Relaxed structures: TiTaNbCo9

In TiTaNbCo9, every Co atom was replaced by Ni, Ru or Ir. Each began in the structure of TiTaNbCo9, and the atoms and the lattice relaxed within its symmetry.

TiTaNbCo9 (P4mm), relaxed in r2SCAN (VASP):
{"group": "P4mm", "cell": {"a": 3.584, "c": 10.734}, "sites": [["Co", "1b", 0.5, 0.5, 0.0009], ["Co", "1b", 0.5, 0.5, 0.3333], ["Co", "1b", 0.5, 0.5, 0.6657], ["Co", "2c", 0, 0.5, 0.1698], ["Co", "2c", 0, 0.5, 0.4967], ["Co", "2c", 0, 0.5, 0.8334], ["Nb", "1a", 0, 0, 0.003], ["Ta", "1a", 0, 0, 0.6638], ["Ti", "1a", 0, 0, 0.3335]]}

TiTaNbNi9 (P4mm), relaxed in r2SCAN (VASP):
{"group": "P4mm", "cell": {"a": 3.625, "c": 10.878}, "sites": [["Nb", "1a", 0, 0, 0.0033], ["Ni", "1b", 0.5, 0.5, 0.0018], ["Ni", "1b", 0.5, 0.5, 0.3338], ["Ni", "1b", 0.5, 0.5, 0.6646], ["Ni", "2c", 0, 0.5, 0.1709], ["Ni", "2c", 0, 0.5, 0.4969], ["Ni", "2c", 0, 0.5, 0.8321], ["Ta", "1a", 0, 0, 0.6637], ["Ti", "1a", 0, 0, 0.3329]]}

TiTaNbRu9 (P4mm), relaxed in r2SCAN (VASP):
{"group": "P4mm", "cell": {"a": 3.867, "c": 11.551}, "sites": [["Nb", "1a", 0, 0, 0.0012], ["Ru", "1b", 0.5, 0.5, 0.001], ["Ru", "1b", 0.5, 0.5, 0.3326], ["Ru", "1b", 0.5, 0.5, 0.6657], ["Ru", "2c", 0, 0.5, 0.17], ["Ru", "2c", 0, 0.5, 0.4968], ["Ru", "2c", 0, 0.5, 0.8334], ["Ta", "1a", 0, 0, 0.6653], ["Ti", "1a", 0, 0, 0.3338]]}

TiTaNbIr9 (P4mm), relaxed in r2SCAN (VASP):
{"group": "P4mm", "cell": {"a": 3.89, "c": 11.662}, "sites": [["Ir", "1b", 0.5, 0.5, 0.0003], ["Ir", "1b", 0.5, 0.5, 0.3334], ["Ir", "1b", 0.5, 0.5, 0.6662], ["Ir", "2c", 0, 0.5, 0.1678], ["Ir", "2c", 0, 0.5, 0.4987], ["Ir", "2c", 0, 0.5, 0.8333], ["Nb", "1a", 0, 0, 0.003], ["Ta", "1a", 0, 0, 0.6638], ["Ti", "1a", 0, 0, 0.3335]]}

TiTaNbRu9 (P4mm), held on the lattice of TiTaNbCo9, relaxed in PBE (VASP):
{"group": "P4mm", "cell": {"a": 3.615, "c": 10.822}, "sites": [["Nb", "1a", 0, 0, 0.0021], ["Ru", "1b", 0.5, 0.5, 0.0023], ["Ru", "1b", 0.5, 0.5, 0.3329], ["Ru", "1b", 0.5, 0.5, 0.6648], ["Ru", "2c", 0, 0.5, 0.1712], ["Ru", "2c", 0, 0.5, 0.4947], ["Ru", "2c", 0, 0.5, 0.8341], ["Ta", "1a", 0, 0, 0.6648], ["Ti", "1a", 0, 0, 0.333]]}

TiTaNbRu9 (P4mm), held on the lattice of TiTaNbCo9, relaxed in r2SCAN (VASP):
{"group": "P4mm", "cell": {"a": 3.584, "c": 10.734}, "sites": [["Nb", "1a", 0, 0, 0.002], ["Ru", "1b", 0.5, 0.5, 0.0024], ["Ru", "1b", 0.5, 0.5, 0.3329], ["Ru", "1b", 0.5, 0.5, 0.6647], ["Ru", "2c", 0, 0.5, 0.1713], ["Ru", "2c", 0, 0.5, 0.4947], ["Ru", "2c", 0, 0.5, 0.834], ["Ta", "1a", 0, 0, 0.6649], ["Ti", "1a", 0, 0, 0.3331]]}
